Relaxed structures: Ca3BiVO7

In Ca3BiVO7, every V atom was replaced by P, Nb or Ta. Each began in the structure of Ca3BiVO7, and the atoms and the lattice relaxed within its symmetry.

Ca3BiNbO7 (I4mm), held on the lattice of Ca3BiVO7, relaxed in PBE (VASP):
{"group": "I4mm", "cell": {"a": 4.138, "c": 20.19}, "sites": [["Bi", "2a", 0, 0, 0.892], ["Ca", "2a", 0, 0, 0.3002], ["Ca", "2a", 0, 0, 0.4874], ["Ca", "2a", 0, 0, 0.6734], ["Nb", "2a", 0, 0, 0.1006], ["O", "2a", 0, 0, 0.0102], ["O", "2a", 0, 0, 0.1987], ["O", "2a", 0, 0, 0.7789], ["O", "4b", 0, 0.5, 0.105], ["O", "4b", 0, 0.5, 0.4244]]}
